Crystal record: Sr2MgAu (Amm2)

The starting structure is a calculated one from the Alexandria database (agm003171159).

Our DFT code relaxed the cell in r2SCAN, with our DFT code's soft PAW datasets, plane waves to 500 eV, Gaussian smearing of 0.1 eV. A copy was also relaxed with PBEsol (our DFT code).

Computing times, on virtual CPUs of a shared AMD EPYC server
Method | k-points | One run
r2SCAN (our DFT code) | 8×8×8 | 80 s on 1 CPU
PBEsol (our DFT code) | 8×8×8 | 53 s on 1 CPU
MS-B86bl (VASP) | 8×8×8 | not given
r2SCAN+SOC (our DFT code) | 8×8×8 | 2.7 min on 1 CPU
HSE06 (our DFT code) | 7×7×7 | 79 s on 4 CPUs
HSEsol (our DFT code) | 7×7×7 | 75 s on 4 CPUs
One run is the wall time to compute the 4-atom cell from scratch, at fixed geometry with those k-points, plus any analysis of its bands, orbitals and charges, which differs between methods.

The plasma energy is the unscreened one, from the bands' slopes on the Fermi surface, which was sampled on a fine grid of its own, and not on the k-mesh. It is not the plasmon's energy, which is shifted by transitions between bands. Among metals that have been measured, Drude fits to optical data mostly come within 10% of such values for simple and noble metals. They are up to about 40% lower for transition metals and their compounds, and lower still for strongly correlated ones. The mean over directions is a root mean square. Spin-orbit coupling can matter with Au: in tests on metals with 5d elements, it lowered the plasma energy by 5% typically and 17% at most. The resistivity is only the part that phonons cause in a perfect, ordered crystal, by the Boltzmann equation with harmonic phonons and no thermal expansion. In tests, half of 74 compounds measured 1.1 to 2 times r2SCAN's value, or 1.2 to 2.1 times PBEsol's, in part from their defects. A quarter measured more, carbides often several times as much, and a few about a third less than was computed. Spin-orbit coupling is left out, and can matter with Au: in tests with Ta, W, Re, Ir and Pt, leaving it out put the resistivity 4 to 36% low. The mean over directions is the inverse of the mean conductivity, and is near a polycrystal's value.

The crystal is orthorhombic (Amm2). Its primitive cell in extended XYZ format, in Å:
4
Lattice="4.5957 0 0 0 2.4037 6.1095 0 -2.4037 6.1095" pbc="T T T"
Mg 0 0 3.679
Sr 0 0 12.207
Sr 2.298 0 8.648
Au 2.298 0 5.151

Property | r2SCAN | PBEsol
Formation energy (eV/atom) | −0.421 | −0.389
Volume per atom (Å³) | 33.74 | 32.33
Resistivity from phonons at 300 K (mean over directions), in μΩ cm | 29.3 | 25.4
Drude plasma energy (mean over directions), in eV | 3.62 | 3.51

It has no band gap in r2SCAN. It has none in HSE06 or HSEsol either.

At 0 K, r2SCAN finds no imaginary vibration in a supercell of 108 atoms.